Relaxed structures: IrCo2

Biaxial strain was applied to IrCo2 in the (001) plane. Positive strain is tensile. Indices refer to the conventional cell of the ordered crystal (C2/c). On the hexagonal axes of the simpler crystal in which Co and Ir aren't told apart, (001) is of the type {0001}. The atoms and the rest of the lattice relaxed, so that the only stress is the imposed one.

IrCo2 (C2/c), -0.75% biaxial strain in the (001) plane, spin-polarized, relaxed in PBE (VASP):
{"group": "C2/c", "cell": {"a": 7.706, "b": 4.48, "c": 4.919, "beta": 121.54}, "sites": [["Co", "8f", 0.1658, 0.0836, 0.2508], ["Ir", "4e", 0, 0.4102, 0.75]]}

IrCo2 (C2/c), -1.5% biaxial strain in the (001) plane, spin-polarized, relaxed in PBE (VASP):
{"group": "C2/c", "cell": {"a": 7.647, "b": 4.446, "c": 4.926, "beta": 121.28}, "sites": [["Co", "8f", 0.1658, 0.0839, 0.2507], ["Ir", "4e", 0, 0.4103, 0.75]]}

IrCo2 (C2/c), -2.25% biaxial strain in the (001) plane, spin-polarized, relaxed in PBE (VASP):
{"group": "C2/c", "cell": {"a": 7.589, "b": 4.412, "c": 4.934, "beta": 121.02}, "sites": [["Co", "8f", 0.1659, 0.0842, 0.7507], ["Ir", "4e", 0, 0.4103, 0.25]]}

IrCo2 (C2/c), -2.25% biaxial strain in the (001) plane, other dimensions held, spin-polarized, relaxed in PBE (VASP):
{"group": "C2/c", "cell": {"a": 7.589, "b": 4.412, "c": 4.881, "beta": 121.22}, "sites": [["Co", "8f", 0.1658, 0.084, 0.2512], ["Ir", "4e", 0, 0.4093, 0.75]]}
